Relaxed structures: H2NiO2

Sheets with different numbers of (0001) layers were taken from layered H2NiO2, stacked as in the bulk. Each sheet stands free in vacuum, and its atoms and in-plane lattice relaxed.

A sheet of H2NiO2 (P-3m1), 1 layer, spin-polarized, relaxed in rev-vdW-DF2 (VASP):
5
Lattice="3.1131 0 0 -1.5565 2.696 0 0 0 16.9547" pbc="T T F"
H 0 1.797 6.5
O 0 1.797 7.474
Ni 0 0 8.477
O 1.557 0.899 9.48
H 1.557 0.899 10.454

A sheet of H2NiO2 (P-3m1), 2 layers, spin-polarized, relaxed in rev-vdW-DF2 (VASP):
10
Lattice="3.1263 0 0 -1.5631 2.7074 0 0 0 21.3999" pbc="T T F"
H 0 1.805 6.476
O 0 1.805 7.45
Ni 0 0 8.447
O 1.563 0.902 9.454
H 1.563 0.902 10.434
H 0 1.805 10.966
O 0 1.805 11.945
Ni 0 0 12.953
O 1.563 0.902 13.949
H 1.563 0.902 14.924

A sheet of H2NiO2 (P-3m1), 3 layers, spin-polarized, relaxed in rev-vdW-DF2 (VASP):
15
Lattice="3.1311 0 0 -1.5656 2.7117 0 0 0 25.8451" pbc="T T F"
H 0 1.808 6.462
O 0 1.808 7.436
Ni 0 0 8.43
O 1.566 0.904 9.435
H 1.566 0.904 10.415
H 0 1.808 10.939
O 0 1.808 11.919
Ni 0 0 12.923
O 1.566 0.904 13.926
H 1.566 0.904 14.906
H 0 1.808 15.43
O 0 1.808 16.41
Ni 0 0 17.415
O 1.566 0.904 18.409
H 1.566 0.904 19.384
